Relaxed structures: KH4F5

In KH4F5, one K atom in 4 was replaced by Na, Rb or Cs. All runs used one cell of 40 atoms, in which the atoms and the lattice relaxed.

KH4F5 (I41/a), relaxed in r2SCAN (doubtful: two programs disagree under PBEsol):
{"group": "I4_1/a", "origin": 2, "cell": {"a": 6.232, "c": 12.83}, "sites": [["F", "4a", 0, 0.25, 0.125], ["F", "16f", 0.2009, 0.4889, 0.7729], ["H", "16f", 0.1194, 0.0933, 0.1876], ["K", "4b", 0, 0.25, 0.625]]}

KH4F5 (I41/a), relaxed in r2SCAN+D3(BJ)-ATM+SOC:
{"group": "I4_1/a", "origin": 2, "cell": {"a": 6.183, "c": 12.706}, "sites": [["F", "4a", 0, 0.25, 0.125], ["F", "16f", 0.2075, 0.4946, 0.7701], ["H", "16f", 0.1237, 0.0974, 0.1893], ["K", "4b", 0, 0.25, 0.625]]}

KH4F5 (I41/a), relaxed in revPBE0:
{"group": "I4_1/a", "origin": 2, "cell": {"a": 6.54, "c": 13.626}, "sites": [["F", "4a", 0, 0.25, 0.125], ["F", "16f", 0.1724, 0.4717, 0.7859], ["H", "16f", 0.1034, 0.0812, 0.1809], ["K", "4b", 0, 0.25, 0.625]]}

Na substituting for K in KH4F5 (I41/a), 1 in 4, relaxed in HSE06:
{"group": "C2", "cell": {"a": 8.882, "b": 12.865, "c": 8.869, "beta": 90.14}, "sites": [["F", "2a", 0, 0.9992, 0], ["F", "2b", 0, 0.4999, 0.5], ["F", "4c", 0.0212, 0.153, 0.715], ["F", "4c", 0.0217, 0.648, 0.1849], ["F", "4c", 0.0368, 0.9002, 0.7708], ["F", "4c", 0.0416, 0.4149, 0.2555], ["F", "4c", 0.1917, 0.3567, 0.9782], ["F", "4c", 0.2091, 0.8427, 0.4782], ["F", "4c", 0.2297, 0.5978, 0.5412], ["F", "4c", 0.2425, 0.0872, 0.0382], ["F", "4c", 0.2487, 0.75, 0.2412], ["H", "4c", 0.0225, 0.939, 0.8628], ["H", "4c", 0.025, 0.447, 0.3517], ["H", "4c", 0.1126, 0.6862, 0.2044], ["H", "4c", 0.1145, 0.1898, 0.7318], ["H", "4c", 0.1374, 0.5599, 0.5252], ["H", "4c", 0.1473, 0.0534, 0.023], ["H", "4c", 0.2139, 0.3176, 0.8885], ["H", "4c", 0.2226, 0.8067, 0.3842], ["K", "2b", 0, 0.9995, 0.5], ["K", "4c", 0.249, 0.25, 0.2439], ["Na", "2a", 0, 0.5015, 0]]}

Na substituting for K in KH4F5 (I41/a), 1 in 4, relaxed in PBEsol:
{"group": "C2", "cell": {"a": 8.758, "b": 12.676, "c": 8.749, "beta": 90.11}, "sites": [["F", "2a", 0, 0.9985, 0], ["F", "2b", 0, 0.501, 0.5], ["F", "4c", 0.0193, 0.645, 0.1924], ["F", "4c", 0.0197, 0.1479, 0.7225], ["F", "4c", 0.0297, 0.8957, 0.769], ["F", "4c", 0.0344, 0.41, 0.2554], ["F", "4c", 0.1981, 0.3596, 0.9806], ["F", "4c", 0.218, 0.8477, 0.4798], ["F", "4c", 0.2318, 0.6029, 0.5327], ["F", "4c", 0.243, 0.0916, 0.0319], ["F", "4c", 0.2492, 0.75, 0.2418], ["H", "4c", 0.0182, 0.937, 0.8637], ["H", "4c", 0.0204, 0.4453, 0.354], ["H", "4c", 0.1132, 0.6856, 0.2094], ["H", "4c", 0.1156, 0.1877, 0.7362], ["H", "4c", 0.1366, 0.5623, 0.5199], ["H", "4c", 0.1452, 0.0548, 0.019], ["H", "4c", 0.2177, 0.3182, 0.8876], ["H", "4c", 0.2282, 0.8087, 0.3832], ["K", "2b", 0, 0.9993, 0.5], ["K", "4c", 0.2484, 0.25, 0.2445], ["Na", "2a", 0, 0.5012, 0]]}

Na substituting for K in KH4F5 (I41/a), 1 in 4, relaxed in r2SCAN:
{"group": "C2", "cell": {"a": 8.667, "b": 12.542, "c": 8.668, "beta": 90.07}, "sites": [["F", "2a", 0, 0.9967, 0], ["F", "2b", 0, 0.503, 0.5], ["F", "4c", 0.0179, 0.6422, 0.1965], ["F", "4c", 0.0198, 0.1429, 0.7307], ["F", "4c", 0.0233, 0.8918, 0.7677], ["F", "4c", 0.0276, 0.4088, 0.2536], ["F", "4c", 0.199, 0.3627, 0.9824], ["F", "4c", 0.2281, 0.8517, 0.4796], ["F", "4c", 0.2329, 0.6076, 0.5238], ["F", "4c", 0.2454, 0.0924, 0.0265], ["F", "4c", 0.2498, 0.2501, 0.7594], ["H", "4c", 0.014, 0.9338, 0.8616], ["H", "4c", 0.0158, 0.4449, 0.3513], ["H", "4c", 0.111, 0.6834, 0.2114], ["H", "4c", 0.1144, 0.184, 0.7416], ["H", "4c", 0.1386, 0.5662, 0.5142], ["H", "4c", 0.1484, 0.0552, 0.0153], ["H", "4c", 0.2177, 0.3209, 0.8902], ["H", "4c", 0.2349, 0.8115, 0.3845], ["K", "2b", 0, 0.9987, 0.5], ["K", "4c", 0.2469, 0.2499, 0.2444], ["Na", "2a", 0, 0.5016, 0]]}

Na substituting for K in KH4F5 (I41/a), 1 in 4, relaxed in r2SCAN+D3(BJ)-ATM+SOC:
{"group": "C2", "cell": {"a": 8.621, "b": 12.476, "c": 8.626, "beta": 90.04}, "sites": [["F", "2a", 0, 0.996, 0], ["F", "2b", 0, 0.5037, 0.5], ["F", "4c", 0.017, 0.6414, 0.1984], ["F", "4c", 0.0197, 0.1411, 0.7332], ["F", "4c", 0.0215, 0.8903, 0.767], ["F", "4c", 0.0254, 0.408, 0.2533], ["F", "4c", 0.2004, 0.3637, 0.9833], ["F", "4c", 0.2312, 0.8532, 0.4798], ["F", "4c", 0.2338, 0.6093, 0.521], ["F", "4c", 0.2457, 0.0932, 0.025], ["F", "4c", 0.2497, 0.2501, 0.7596], ["H", "4c", 0.0129, 0.9327, 0.8612], ["H", "4c", 0.0143, 0.4447, 0.3512], ["H", "4c", 0.1104, 0.6831, 0.2126], ["H", "4c", 0.1144, 0.1829, 0.7431], ["H", "4c", 0.1391, 0.5674, 0.5125], ["H", "4c", 0.1485, 0.0553, 0.0143], ["H", "4c", 0.2185, 0.3215, 0.8907], ["H", "4c", 0.2369, 0.8123, 0.3845], ["K", "2b", 0, 0.9985, 0.5], ["K", "4c", 0.2461, 0.2499, 0.2447], ["Na", "2a", 0, 0.5016, 0]]}

Na substituting for K in KH4F5 (I41/a), 1 in 4, relaxed in revPBE0:
{"group": "C2", "cell": {"a": 9.112, "b": 13.294, "c": 9.102, "beta": 90.16}, "sites": [["F", "2a", 0, 0.9995, 0], ["F", "2b", 0, 0.4998, 0.5], ["F", "4c", 0.0233, 0.1595, 0.7051], ["F", "4c", 0.0258, 0.6526, 0.1797], ["F", "4c", 0.0465, 0.9061, 0.7738], ["F", "4c", 0.0494, 0.4203, 0.2587], ["F", "4c", 0.1855, 0.3509, 0.9755], ["F", "4c", 0.1997, 0.8372, 0.475], ["F", "4c", 0.227, 0.5916, 0.5506], ["F", "4c", 0.2395, 0.082, 0.0465], ["F", "4c", 0.2491, 0.7501, 0.2416], ["H", "4c", 0.0284, 0.9419, 0.8638], ["H", "4c", 0.0298, 0.4498, 0.3526], ["H", "4c", 0.1145, 0.6884, 0.2018], ["H", "4c", 0.1145, 0.1932, 0.7259], ["H", "4c", 0.1366, 0.5567, 0.5308], ["H", "4c", 0.1464, 0.0509, 0.0282], ["H", "4c", 0.2101, 0.3145, 0.8879], ["H", "4c", 0.2176, 0.8042, 0.383], ["K", "2b", 0, 0.9996, 0.5], ["K", "4c", 0.2498, 0.2499, 0.2448], ["Na", "2a", 0, 0.5016, 0]]}

Rb substituting for K in KH4F5 (I41/a), 1 in 4, relaxed in HSE06:
{"group": "C2", "cell": {"a": 9.073, "b": 13.361, "c": 9.072, "beta": 90.02}, "sites": [["F", "2a", 0, 0.0003, 0], ["F", "2b", 0, 0.4995, 0.5], ["F", "4c", 0.021, 0.6584, 0.2176], ["F", "4c", 0.0222, 0.1563, 0.7018], ["F", "4c", 0.0443, 0.4001, 0.2795], ["F", "4c", 0.0475, 0.9078, 0.7718], ["F", "4c", 0.2044, 0.8459, 0.4779], ["F", "4c", 0.215, 0.3395, 0.9788], ["F", "4c", 0.2207, 0.0992, 0.047], ["F", "4c", 0.2278, 0.5929, 0.5451], ["F", "4c", 0.2498, 0.2501, 0.7465], ["H", "4c", 0.0277, 0.4381, 0.3682], ["H", "4c", 0.0295, 0.9423, 0.863], ["H", "4c", 0.1126, 0.192, 0.7188], ["H", "4c", 0.1128, 0.6933, 0.2319], ["H", "4c", 0.1319, 0.0616, 0.0294], ["H", "4c", 0.1368, 0.5578, 0.528], ["H", "4c", 0.2226, 0.8099, 0.3878], ["H", "4c", 0.2281, 0.305, 0.8868], ["K", "2b", 0, 0.0004, 0.5], ["K", "4c", 0.2497, 0.75, 0.7465], ["Rb", "2a", 0, 0.4997, 0]]}

Rb substituting for K in KH4F5 (I41/a), 1 in 4, relaxed in PBEsol:
{"group": "C2", "cell": {"a": 8.936, "b": 13.105, "c": 8.935, "beta": 90.02}, "sites": [["F", "2a", 0, 0.0004, 0], ["F", "2b", 0, 0.4995, 0.5], ["F", "4c", 0.0194, 0.6535, 0.2261], ["F", "4c", 0.0203, 0.1516, 0.7107], ["F", "4c", 0.0357, 0.3957, 0.2773], ["F", "4c", 0.0387, 0.903, 0.77], ["F", "4c", 0.2129, 0.8501, 0.4803], ["F", "4c", 0.2228, 0.1039, 0.0371], ["F", "4c", 0.2239, 0.3448, 0.9798], ["F", "4c", 0.2297, 0.5973, 0.5374], ["F", "4c", 0.2499, 0.25, 0.7464], ["H", "4c", 0.0224, 0.4366, 0.3688], ["H", "4c", 0.0238, 0.9405, 0.864], ["H", "4c", 0.1136, 0.1902, 0.7244], ["H", "4c", 0.1139, 0.6913, 0.2374], ["H", "4c", 0.1313, 0.0633, 0.0232], ["H", "4c", 0.1359, 0.5595, 0.5231], ["H", "4c", 0.228, 0.8114, 0.3873], ["H", "4c", 0.2338, 0.3072, 0.8852], ["K", "2b", 0, 0.0003, 0.5], ["K", "4c", 0.2496, 0.75, 0.7473], ["Rb", "2a", 0, 0.4998, 0]]}

Rb substituting for K in KH4F5 (I41/a), 1 in 4, relaxed in r2SCAN:
{"group": "C2", "cell": {"a": 8.851, "b": 12.943, "c": 8.848, "beta": 90.02}, "sites": [["F", "2a", 0, 0.0005, 0], ["F", "2b", 0, 0.4993, 0.5], ["F", "4c", 0.019, 0.6496, 0.2362], ["F", "4c", 0.0194, 0.1477, 0.7195], ["F", "4c", 0.0259, 0.3907, 0.2778], ["F", "4c", 0.03, 0.8988, 0.7691], ["F", "4c", 0.2217, 0.8546, 0.48], ["F", "4c", 0.2224, 0.1089, 0.0284], ["F", "4c", 0.2305, 0.6015, 0.5276], ["F", "4c", 0.2343, 0.3483, 0.9814], ["F", "4c", 0.2499, 0.25, 0.7469], ["H", "4c", 0.0161, 0.4331, 0.3677], ["H", "4c", 0.0184, 0.9374, 0.8621], ["H", "4c", 0.1115, 0.1874, 0.7303], ["H", "4c", 0.1123, 0.6885, 0.2437], ["H", "4c", 0.1324, 0.0668, 0.0177], ["H", "4c", 0.1378, 0.5625, 0.5168], ["H", "4c", 0.2337, 0.8147, 0.3881], ["H", "4c", 0.2404, 0.3095, 0.888], ["K", "2b", 0, 0.0004, 0.5], ["K", "4c", 0.2495, 0.75, 0.7461], ["Rb", "2a", 0, 0.4997, 0]]}

Rb substituting for K in KH4F5 (I41/a), 1 in 4, relaxed in r2SCAN+D3(BJ)-ATM+SOC:
{"group": "C2", "cell": {"a": 8.805, "b": 12.852, "c": 8.802, "beta": 90.02}, "sites": [["F", "2a", 0, 0.0005, 0], ["F", "2b", 0, 0.4993, 0.5], ["F", "4c", 0.0185, 0.6482, 0.2389], ["F", "4c", 0.0189, 0.1463, 0.7225], ["F", "4c", 0.0231, 0.3893, 0.2773], ["F", "4c", 0.0269, 0.8972, 0.7686], ["F", "4c", 0.2229, 0.1104, 0.0253], ["F", "4c", 0.2242, 0.856, 0.4804], ["F", "4c", 0.231, 0.6029, 0.5249], ["F", "4c", 0.2372, 0.3498, 0.982], ["F", "4c", 0.2499, 0.25, 0.7471], ["H", "4c", 0.0142, 0.4323, 0.3675], ["H", "4c", 0.0164, 0.9365, 0.8619], ["H", "4c", 0.1112, 0.1867, 0.7323], ["H", "4c", 0.1121, 0.6878, 0.2454], ["H", "4c", 0.1326, 0.0676, 0.0157], ["H", "4c", 0.138, 0.5633, 0.515], ["H", "4c", 0.2354, 0.8155, 0.3882], ["H", "4c", 0.2424, 0.3103, 0.8883], ["K", "2b", 0, 0.0004, 0.5], ["K", "4c", 0.2494, 0.75, 0.7462], ["Rb", "2a", 0, 0.4997, 0]]}

Rb substituting for K in KH4F5 (I41/a), 1 in 4, relaxed in revPBE0:
{"group": "C2", "cell": {"a": 9.312, "b": 13.821, "c": 9.31, "beta": 90.04}, "sites": [["F", "2a", 0, 0.0005, 0], ["F", "2b", 0, 0.4993, 0.5], ["F", "4c", 0.0235, 0.6644, 0.2071], ["F", "4c", 0.026, 0.1615, 0.6934], ["F", "4c", 0.0536, 0.4058, 0.2823], ["F", "4c", 0.0559, 0.9134, 0.7751], ["F", "4c", 0.1957, 0.8401, 0.4749], ["F", "4c", 0.2046, 0.3341, 0.9756], ["F", "4c", 0.2179, 0.0932, 0.0563], ["F", "4c", 0.2245, 0.5874, 0.5534], ["F", "4c", 0.2499, 0.7501, 0.2533], ["H", "4c", 0.0333, 0.4409, 0.369], ["H", "4c", 0.0346, 0.9454, 0.8641], ["H", "4c", 0.1132, 0.6965, 0.2253], ["H", "4c", 0.1143, 0.1946, 0.7137], ["H", "4c", 0.131, 0.0586, 0.035], ["H", "4c", 0.1358, 0.5549, 0.5331], ["H", "4c", 0.217, 0.8069, 0.3869], ["H", "4c", 0.2219, 0.3023, 0.8856], ["K", "2b", 0, 0.0003, 0.5], ["K", "4c", 0.2499, 0.2499, 0.2532], ["Rb", "2a", 0, 0.4998, 0]]}

Cs substituting for K in KH4F5 (I41/a), 1 in 4, relaxed in HSE06 (doubtful: two programs disagree under PBEsol):
{"group": "C2", "cell": {"a": 9.151, "b": 13.595, "c": 9.142, "beta": 90.19}, "sites": [["Cs", "2a", 0, 0.4998, 0], ["F", "2a", 0, 0.0003, 0], ["F", "2b", 0, 0.4987, 0.5], ["F", "4c", 0.0197, 0.6633, 0.2316], ["F", "4c", 0.0239, 0.1579, 0.6956], ["F", "4c", 0.0443, 0.3936, 0.2899], ["F", "4c", 0.0541, 0.9115, 0.7721], ["F", "4c", 0.202, 0.8474, 0.4762], ["F", "4c", 0.2103, 0.1036, 0.054], ["F", "4c", 0.2253, 0.3325, 0.9801], ["F", "4c", 0.2269, 0.5903, 0.5467], ["F", "4c", 0.2498, 0.2504, 0.7431], ["H", "4c", 0.0281, 0.4343, 0.3747], ["H", "4c", 0.0338, 0.9438, 0.8631], ["H", "4c", 0.1121, 0.6965, 0.2425], ["H", "4c", 0.1129, 0.1932, 0.7136], ["H", "4c", 0.1253, 0.064, 0.034], ["H", "4c", 0.1365, 0.5563, 0.5291], ["H", "4c", 0.2219, 0.8115, 0.3878], ["H", "4c", 0.2341, 0.3002, 0.8871], ["K", "2b", 0, 0.001, 0.5], ["K", "4c", 0.25, 0.7498, 0.7412]]}

Cs substituting for K in KH4F5 (I41/a), 1 in 4, relaxed in PBEsol (doubtful: two programs disagree under PBEsol):
{"group": "C2", "cell": {"a": 9.008, "b": 13.321, "c": 8.992, "beta": 90.21}, "sites": [["Cs", "2a", 0, 0.4999, 0], ["F", "2a", 0, 0.0006, 0], ["F", "2b", 0, 0.4981, 0.5], ["F", "4c", 0.0186, 0.6582, 0.2396], ["F", "4c", 0.0216, 0.153, 0.7055], ["F", "4c", 0.034, 0.3886, 0.2871], ["F", "4c", 0.0441, 0.9062, 0.7701], ["F", "4c", 0.2113, 0.8517, 0.4788], ["F", "4c", 0.213, 0.109, 0.0416], ["F", "4c", 0.2288, 0.5945, 0.5387], ["F", "4c", 0.235, 0.3389, 0.9808], ["F", "4c", 0.2497, 0.2504, 0.7433], ["H", "4c", 0.0218, 0.4322, 0.3748], ["H", "4c", 0.0272, 0.9418, 0.8641], ["H", "4c", 0.1134, 0.1914, 0.72], ["H", "4c", 0.1137, 0.6944, 0.2475], ["H", "4c", 0.1252, 0.0661, 0.0264], ["H", "4c", 0.1356, 0.5577, 0.5238], ["H", "4c", 0.2281, 0.8131, 0.3872], ["H", "4c", 0.24, 0.3031, 0.8854], ["K", "2b", 0, 0.0008, 0.5], ["K", "4c", 0.2496, 0.7498, 0.7424]]}

Cs substituting for K in KH4F5 (I41/a), 1 in 4, relaxed in r2SCAN (doubtful: two programs disagree under PBEsol):
{"group": "C2", "cell": {"a": 8.926, "b": 13.166, "c": 8.904, "beta": 90.18}, "sites": [["Cs", "2a", 0, 0.5001, 0], ["F", "2a", 0, 0.0006, 0], ["F", "2b", 0, 0.4984, 0.5], ["F", "4c", 0.0181, 0.6548, 0.2526], ["F", "4c", 0.0205, 0.1491, 0.7136], ["F", "4c", 0.0244, 0.3834, 0.2891], ["F", "4c", 0.0366, 0.902, 0.7688], ["F", "4c", 0.2109, 0.115, 0.0327], ["F", "4c", 0.2199, 0.8562, 0.4777], ["F", "4c", 0.2301, 0.5985, 0.5293], ["F", "4c", 0.2473, 0.3415, 0.9828], ["F", "4c", 0.2498, 0.25, 0.744], ["H", "4c", 0.0155, 0.4288, 0.3746], ["H", "4c", 0.0226, 0.9384, 0.862], ["H", "4c", 0.1111, 0.1884, 0.7256], ["H", "4c", 0.1122, 0.6917, 0.2556], ["H", "4c", 0.1253, 0.0702, 0.021], ["H", "4c", 0.1376, 0.5611, 0.5177], ["H", "4c", 0.2339, 0.8164, 0.3874], ["H", "4c", 0.2478, 0.3046, 0.8889], ["K", "2b", 0, 0.0006, 0.5], ["K", "4c", 0.2497, 0.75, 0.7405]]}

Cs substituting for K in KH4F5 (I41/a), 1 in 4, relaxed in r2SCAN+D3(BJ)-ATM+SOC:
{"group": "C2", "cell": {"a": 8.879, "b": 13.066, "c": 8.855, "beta": 90.15}, "sites": [["Cs", "2a", 0, 0.5, 0], ["F", "2a", 0, 0.0006, 0], ["F", "2b", 0, 0.4986, 0.5], ["F", "4c", 0.0174, 0.6534, 0.2551], ["F", "4c", 0.0201, 0.1476, 0.7172], ["F", "4c", 0.0216, 0.3821, 0.2888], ["F", "4c", 0.0327, 0.9002, 0.7682], ["F", "4c", 0.2111, 0.1168, 0.0288], ["F", "4c", 0.2223, 0.8574, 0.4784], ["F", "4c", 0.2309, 0.5999, 0.5266], ["F", "4c", 0.2489, 0.8431, 0.0168], ["F", "4c", 0.2499, 0.75, 0.2557], ["H", "4c", 0.0137, 0.4282, 0.3744], ["H", "4c", 0.02, 0.9373, 0.8618], ["H", "4c", 0.1111, 0.1876, 0.7281], ["H", "4c", 0.1118, 0.6911, 0.2572], ["H", "4c", 0.1255, 0.0711, 0.0185], ["H", "4c", 0.138, 0.562, 0.516], ["H", "4c", 0.2353, 0.817, 0.3876], ["H", "4c", 0.2496, 0.8054, 0.1108], ["K", "2b", 0, 0.0006, 0.5], ["K", "4c", 0.2497, 0.75, 0.7409]]}

Cs substituting for K in KH4F5 (I41/a), 1 in 4, relaxed in revPBE0:
{"group": "C2", "cell": {"a": 9.395, "b": 14.063, "c": 9.391, "beta": 90.16}, "sites": [["Cs", "2a", 0, 0.4998, 0], ["F", "2a", 0, 0.0009, 0], ["F", "2b", 0, 0.4986, 0.5], ["F", "4c", 0.021, 0.6692, 0.2195], ["F", "4c", 0.0289, 0.1626, 0.6882], ["F", "4c", 0.0546, 0.4001, 0.2922], ["F", "4c", 0.061, 0.9171, 0.7759], ["F", "4c", 0.1938, 0.8415, 0.4736], ["F", "4c", 0.2081, 0.0972, 0.0639], ["F", "4c", 0.2135, 0.327, 0.9765], ["F", "4c", 0.2235, 0.5851, 0.554], ["F", "4c", 0.2489, 0.7503, 0.2568], ["H", "4c", 0.0341, 0.4374, 0.3753], ["H", "4c", 0.038, 0.9472, 0.8643], ["H", "4c", 0.1113, 0.6997, 0.2348], ["H", "4c", 0.1159, 0.1953, 0.7091], ["H", "4c", 0.1246, 0.061, 0.0397], ["H", "4c", 0.1355, 0.5535, 0.5336], ["H", "4c", 0.216, 0.8082, 0.3872], ["H", "4c", 0.2276, 0.2976, 0.8856], ["K", "2b", 0, 0.0009, 0.5], ["K", "4c", 0.2488, 0.2497, 0.2581]]}
